Relaxed structures: In3AlN4

In In3AlN4, one N atom in 16 (site 1 of 4) was replaced by C or O. All runs used one cell of 32 atoms, in which the atoms and the lattice relaxed.

In3AlN4 (R3m), relaxed in PBEsol (Quantum ESPRESSO):
{"group": "R3m", "cell": {"a": 3.409, "c": 33.708}, "sites": [["Al", "3a", 0, 0, 0.5009], ["In", "3a", 0, 0, 0.0001], ["In", "3a", 0, 0, 0.2465], ["In", "3a", 0, 0, 0.754], ["N", "3a", 0, 0, 0.0636], ["N", "3a", 0, 0, 0.3099], ["N", "3a", 0, 0, 0.5563], ["N", "3a", 0, 0, 0.8187]]}

C substituting for N (site 1 of 4) in In3AlN4 (R3m), 1 in 16, relaxed in PBEsol (Quantum ESPRESSO):
{"group": "R3m", "cell": {"a": 6.812, "c": 33.909}, "sites": [["Al", "3a", 0, 0, 0.9988], ["Al", "9b", 0.0003, 0.5001, 0.9989], ["C", "3a", 0, 0, 0.4375], ["In", "3a", 0, 0, 0.2533], ["In", "3a", 0, 0, 0.5004], ["In", "3a", 0, 0, 0.7458], ["In", "9b", 0.0006, 0.5003, 0.4998], ["In", "9b", 0.167, 0.334, 0.5871], ["In", "9b", 0.1671, 0.3342, 0.0785], ["N", "3a", 0, 0, 0.19], ["N", "3a", 0, 0, 0.6814], ["N", "3a", 0, 0, 0.9439], ["N", "9b", 0.0004, 0.5002, 0.9438], ["N", "9b", 0.0018, 0.5009, 0.6809], ["N", "9b", 0.1669, 0.3339, 0.7698], ["N", "9b", 0.1675, 0.3351, 0.5242]]}

O substituting for N (site 1 of 4) in In3AlN4 (R3m), 1 in 16, relaxed in PBEsol (Quantum ESPRESSO):
{"group": "R3m", "cell": {"a": 6.829, "c": 33.826}, "sites": [["Al", "3a", 0, 0, 0.4987], ["Al", "9b", 0.1672, 0.3344, 0.8322], ["In", "3a", 0, 0, 0.0023], ["In", "3a", 0, 0, 0.2454], ["In", "3a", 0, 0, 0.7535], ["In", "9b", 0.0061, 0.503, 0.2454], ["In", "9b", 0.1667, 0.3335, 0.087], ["In", "9b", 0.1673, 0.3345, 0.3334], ["N", "3a", 0, 0, 0.1811], ["N", "3a", 0, 0, 0.4437], ["N", "3a", 0, 0, 0.6903], ["N", "9b", 0.0001, 0.5, 0.4437], ["N", "9b", 0.0009, 0.5005, 0.9364], ["N", "9b", 0.167, 0.3341, 0.5146], ["N", "9b", 0.1675, 0.335, 0.0234], ["O", "3a", 0, 0, 0.9369]]}
